In2TaNb3Ge4Sb2 (I4mm)

This crystal was derived from BiNb2Ge2Sb (P4mm; itself made from TiGeSb by substitution) by replacing 25% of the Nb by Ta in an ordered pattern, then replacing Bi by In.

Method
The geometry is from PBEsol (VASP, 500 eV cutoff) under symmetry constraints. Values from the machine-learned potential SevenNet-l3i5 follow a separate relaxation.

Computing times, on virtual CPUs of a shared server
Method | k-points | One run
PBEsol (VASP) | 6×6×6 | 2.6 min on 6 CPUs
r2SCAN+rVV10 (VASP) | 6×6×6 | 15 min on 6 CPUs
SevenNet-l3i5 | n/a | under 1 s on 1 CPU
One run is the wall time to compute the 12-atom cell from scratch, at fixed geometry with those k-points, plus any analysis of its bands, orbitals and charges, which differs between methods.

The density of states is a broadened average over interpolated bands, and can be 20% or more from the value at the Fermi level itself.

Structure
The crystal is tetragonal (I4mm). Its primitive cell in POSCAR format:
In2TaNb3Ge4Sb2
1.0
-3.6662 0 -3.6662
3.6662 0 -3.6662
0 -8.3985 3.6662
Ge Ta Nb Sb In
4 1 3 2 2
Direct
0.2513 0.7513 0.0026
0.7513 0.2513 0.0026
0.7513 0.7513 0.0026
0.2513 0.2513 0.0026
0.3804 0.3804 0.7609
0.8805 0.8805 0.7611
0.1179 0.6179 0.2357
0.6179 0.1179 0.2357
0.3023 0.8023 0.6047
0.8023 0.3023 0.6047
0.1965 0.1965 0.3929
0.6969 0.6969 0.3938

Stability
At 0 K, SevenNet-l3i5 finds no imaginary vibration in a supercell of 48 atoms.

Properties
Property | PBEsol | SevenNet-l3i5
Formation energy (eV/atom) | −0.198 | −0.162
Volume per atom (Å³) | 18.81 | 19.36
Bulk modulus (GPa) | n/a | 125
Density of states within 0.4 eV of E_F (states/eV per atom) | 0.53 | n/a

It has no band gap in PBEsol, and the states at the Fermi level are mainly Nb d.